Relaxed structures: Mo4SiCN2

In Mo4SiCN2, every Mo atom was replaced by Ti, Nb or Ta. Each began in the structure of Mo4SiCN2, and the atoms and the lattice relaxed within its symmetry.

Mo4SiCN2 (Pmm2), relaxed in optB88-vdW (VASP):
{"group": "Pmm2", "cell": {"a": 2.981, "b": 5.909, "c": 5.25}, "sites": [["C", "1a", 0, 0, 0.0055], ["Mo", "2g", 0, 0.2409, 0.3519], ["Mo", "2h", 0.5, 0.2302, 0.8154], ["N", "1c", 0.5, 0, 0.4897], ["N", "1d", 0.5, 0.5, 0.5013], ["Si", "1b", 0, 0.5, 0.0024]]}

Mo4SiCN2 (Pmm2), relaxed in r2SCAN (our DFT code):
{"group": "Pmm2", "cell": {"a": 2.967, "b": 5.868, "c": 5.225}, "sites": [["C", "1a", 0, 0, 0.005], ["Mo", "2g", 0, 0.2408, 0.3513], ["Mo", "2h", 0.5, 0.2312, 0.8157], ["N", "1c", 0.5, 0, 0.4899], ["N", "1d", 0.5, 0.5, 0.5016], ["Si", "1b", 0, 0.5, 0.003]]}

Mo4SiCN2 (Pmm2), relaxed in rMS-RPBEl (VASP):
{"group": "Pmm2", "cell": {"a": 2.964, "b": 5.892, "c": 5.22}, "sites": [["C", "1a", 0, 0, 0.0059], ["Mo", "2g", 0, 0.2406, 0.3515], ["Mo", "2h", 0.5, 0.2299, 0.8157], ["N", "1c", 0.5, 0, 0.4898], ["N", "1d", 0.5, 0.5, 0.5011], ["Si", "1b", 0, 0.5, 0.0021]]}

Mo4SiCN2 (Pmm2), relaxed in HSE06 (our DFT code):
{"group": "Pmm2", "cell": {"a": 2.948, "b": 5.829, "c": 5.182}, "sites": [["C", "1a", 0, 0, 0.0043], ["Mo", "2g", 0, 0.2398, 0.3511], ["Mo", "2h", 0.5, 0.2321, 0.8149], ["N", "1c", 0.5, 0, 0.4902], ["N", "1d", 0.5, 0.5, 0.5032], ["Si", "1b", 0, 0.5, 0.0037]]}

Mo4SiCN2 (Pmm2), relaxed in HISS (our DFT code):
{"group": "Pmm2", "cell": {"a": 2.942, "b": 5.808, "c": 5.152}, "sites": [["C", "1a", 0, 0, 0.0049], ["Mo", "2g", 0, 0.2393, 0.3498], ["Mo", "2h", 0.5, 0.233, 0.8157], ["N", "1c", 0.5, 0, 0.4901], ["N", "1d", 0.5, 0.5, 0.5038], ["Si", "1b", 0, 0.5, 0.0037]]}

Ti4SiCN2 (Pmm2), unstable to distortion according to a learned potential, relaxed in r2SCAN (our DFT code):
{"group": "Pmm2", "cell": {"a": 2.956, "b": 5.442, "c": 6.44}, "sites": [["C", "1a", 0, 0, 0.7479], ["N", "1c", 0.5, 0, 0.3699], ["N", "1d", 0.5, 0.5, 0.587], ["Si", "1b", 0, 0.5, 0.0913], ["Ti", "2g", 0, 0.2408, 0.4376], ["Ti", "2h", 0.5, 0.2523, 0.8311]]}

Ti4SiCN2 (Pmm2), unstable to distortion according to a learned potential, relaxed in rMS-RPBEl (VASP):
{"group": "Pmm2", "cell": {"a": 2.968, "b": 5.48, "c": 6.447}, "sites": [["C", "1a", 0, 0, 0.7462], ["N", "1c", 0.5, 0, 0.368], ["N", "1d", 0.5, 0.5, 0.5859], ["Si", "1b", 0, 0.5, 0.0914], ["Ti", "2g", 0, 0.2412, 0.4389], ["Ti", "2h", 0.5, 0.2525, 0.8321]]}

Ti4SiCN2 (Pmm2), unstable to distortion according to a learned potential, relaxed in HSE06 (our DFT code):
{"group": "Pmm2", "cell": {"a": 2.942, "b": 5.409, "c": 6.429}, "sites": [["C", "1a", 0, 0, 0.745], ["N", "1c", 0.5, 0, 0.369], ["N", "1d", 0.5, 0.5, 0.588], ["Si", "1b", 0, 0.5, 0.0903], ["Ti", "2g", 0, 0.2392, 0.4397], ["Ti", "2h", 0.5, 0.252, 0.8308]]}

Ti4SiCN2 (Pmm2), unstable to distortion according to a learned potential, relaxed in HISS (our DFT code):
{"group": "Pmm2", "cell": {"a": 2.943, "b": 5.376, "c": 6.421}, "sites": [["C", "1a", 0, 0, 0.744], ["N", "1c", 0.5, 0, 0.3664], ["N", "1d", 0.5, 0.5, 0.5899], ["Si", "1b", 0, 0.5, 0.089], ["Ti", "2g", 0, 0.2363, 0.4406], ["Ti", "2h", 0.5, 0.2511, 0.8314]]}

Nb4SiCN2 (Pmm2), relaxed in r2SCAN (our DFT code):
{"group": "Pmm2", "cell": {"a": 2.98, "b": 6.144, "c": 5.486}, "sites": [["C", "1a", 0, 0, 0.0126], ["N", "1c", 0.5, 0, 0.4941], ["N", "1d", 0.5, 0.5, 0.4886], ["Nb", "2g", 0, 0.2437, 0.348], ["Nb", "2h", 0.5, 0.2195, 0.8194], ["Si", "1b", 0, 0.5, 0.0032]]}

Nb4SiCN2 (Pmm2), relaxed in rMS-RPBEl (VASP):
{"group": "Pmm2", "cell": {"a": 2.972, "b": 6.166, "c": 5.471}, "sites": [["C", "1a", 0, 0, 0.0144], ["N", "1c", 0.5, 0, 0.4941], ["N", "1d", 0.5, 0.5, 0.4879], ["Nb", "2g", 0, 0.2438, 0.3479], ["Nb", "2h", 0.5, 0.2181, 0.8201], ["Si", "1b", 0, 0.5, 0.001]]}

Nb4SiCN2 (Pmm2), relaxed in HSE06 (our DFT code):
{"group": "Pmm2", "cell": {"a": 2.953, "b": 6.125, "c": 5.455}, "sites": [["C", "1a", 0, 0, 0.0137], ["N", "1c", 0.5, 0, 0.4943], ["N", "1d", 0.5, 0.5, 0.4886], ["Nb", "2g", 0, 0.2437, 0.3477], ["Nb", "2h", 0.5, 0.2183, 0.8194], ["Si", "1b", 0, 0.5, 0.0027]]}

Nb4SiCN2 (Pmm2), relaxed in HISS (our DFT code):
{"group": "Pmm2", "cell": {"a": 2.946, "b": 6.104, "c": 5.442}, "sites": [["C", "1a", 0, 0, 0.0137], ["N", "1c", 0.5, 0, 0.4942], ["N", "1d", 0.5, 0.5, 0.4891], ["Nb", "2g", 0, 0.2438, 0.3472], ["Nb", "2h", 0.5, 0.2183, 0.8196], ["Si", "1b", 0, 0.5, 0.0029]]}

Ta4SiCN2 (Pmm2), relaxed in optB88-vdW (VASP):
{"group": "Pmm2", "cell": {"a": 2.982, "b": 6.214, "c": 5.457}, "sites": [["C", "1a", 0, 0, 0.0147], ["N", "1c", 0.5, 0, 0.4942], ["N", "1d", 0.5, 0.5, 0.4886], ["Si", "1b", 0, 0.5, 0.9993], ["Ta", "2g", 0, 0.2439, 0.3469], ["Ta", "2h", 0.5, 0.2184, 0.8214]]}

Ta4SiCN2 (Pmm2), relaxed in r2SCAN (our DFT code):
{"group": "Pmm2", "cell": {"a": 2.966, "b": 6.174, "c": 5.434}, "sites": [["C", "1a", 0, 0, 0.0146], ["N", "1c", 0.5, 0, 0.4947], ["N", "1d", 0.5, 0.5, 0.4877], ["Si", "1b", 0, 0.5, 0.9994], ["Ta", "2g", 0, 0.2443, 0.3466], ["Ta", "2h", 0.5, 0.2183, 0.8219]]}

Ta4SiCN2 (Pmm2), relaxed in rMS-RPBEl (VASP):
{"group": "Pmm2", "cell": {"a": 2.961, "b": 6.2, "c": 5.425}, "sites": [["C", "1a", 0, 0, 0.0165], ["N", "1c", 0.5, 0, 0.4944], ["N", "1d", 0.5, 0.5, 0.487], ["Si", "1b", 0, 0.5, 0.9973], ["Ta", "2g", 0, 0.2445, 0.3465], ["Ta", "2h", 0.5, 0.217, 0.8225]]}

Ta4SiCN2 (Pmm2), relaxed in HSE06 (our DFT code):
{"group": "Pmm2", "cell": {"a": 2.958, "b": 6.165, "c": 5.415}, "sites": [["C", "1a", 0, 0, 0.0146], ["N", "1c", 0.5, 0, 0.4948], ["N", "1d", 0.5, 0.5, 0.4882], ["Si", "1b", 0, 0.5, 0.9988], ["Ta", "2g", 0, 0.2443, 0.3468], ["Ta", "2h", 0.5, 0.2177, 0.8217]]}

Ta4SiCN2 (Pmm2), relaxed in HISS (our DFT code):
{"group": "Pmm2", "cell": {"a": 2.95, "b": 6.141, "c": 5.399}, "sites": [["C", "1a", 0, 0, 0.0138], ["N", "1c", 0.5, 0, 0.4948], ["N", "1d", 0.5, 0.5, 0.489], ["Si", "1b", 0, 0.5, 0.9992], ["Ta", "2g", 0, 0.2445, 0.3466], ["Ta", "2h", 0.5, 0.2179, 0.8217]]}

Ti4SiCN2 (Pmm2), held on the lattice of Mo4SiCN2, relaxed in PBEsol (our DFT code):
{"group": "Pmm2", "cell": {"a": 2.944, "b": 5.851, "c": 5.189}, "sites": [["C", "1a", 0, 0, 0.0845], ["N", "1c", 0.5, 0, 0.5734], ["N", "1d", 0.5, 0.5, 0.3253], ["Si", "1b", 0, 0.5, 0.7772], ["Ti", "2g", 0, 0.246, 0.3843], ["Ti", "2h", 0.5, 0.2018, 0.9022]]}

Ti4SiCN2 (Pmm2), held on the lattice of Mo4SiCN2, relaxed in r2SCAN (our DFT code):
{"group": "Pmm2", "cell": {"a": 2.967, "b": 5.868, "c": 5.225}, "sites": [["C", "1a", 0, 0, 0.0853], ["N", "1c", 0.5, 0, 0.5761], ["N", "1d", 0.5, 0.5, 0.3198], ["Si", "1b", 0, 0.5, 0.7782], ["Ti", "2g", 0, 0.2469, 0.3845], ["Ti", "2h", 0.5, 0.2022, 0.9025]]}

Ti4SiCN2 (Pmm2), held on the lattice of Mo4SiCN2, relaxed in rMS-RPBEl (VASP):
{"group": "Pmm2", "cell": {"a": 2.964, "b": 5.892, "c": 5.22}, "sites": [["C", "1a", 0, 0, 0.083], ["N", "1c", 0.5, 0, 0.5734], ["N", "1d", 0.5, 0.5, 0.3243], ["Si", "1b", 0, 0.5, 0.7753], ["Ti", "2g", 0, 0.2449, 0.3854], ["Ti", "2h", 0.5, 0.2035, 0.9034]]}

Ti4SiCN2 (Pmm2), held on the lattice of Mo4SiCN2, relaxed in HSE06 (our DFT code):
{"group": "Pmm2", "cell": {"a": 2.948, "b": 5.829, "c": 5.181}, "sites": [["C", "1a", 0, 0, 0.083], ["N", "1c", 0.5, 0, 0.5753], ["N", "1d", 0.5, 0.5, 0.3275], ["Si", "1b", 0, 0.5, 0.7779], ["Ti", "2g", 0, 0.2466, 0.3833], ["Ti", "2h", 0.5, 0.2021, 0.9016]]}

Ti4SiCN2 (Pmm2), held on the lattice of Mo4SiCN2, relaxed in HISS (our DFT code):
{"group": "Pmm2", "cell": {"a": 2.942, "b": 5.808, "c": 5.153}, "sites": [["C", "1a", 0, 0, 0.0827], ["N", "1c", 0.5, 0, 0.5757], ["N", "1d", 0.5, 0.5, 0.3259], ["Si", "1b", 0, 0.5, 0.7777], ["Ti", "2g", 0, 0.2461, 0.3834], ["Ti", "2h", 0.5, 0.2023, 0.9022]]}
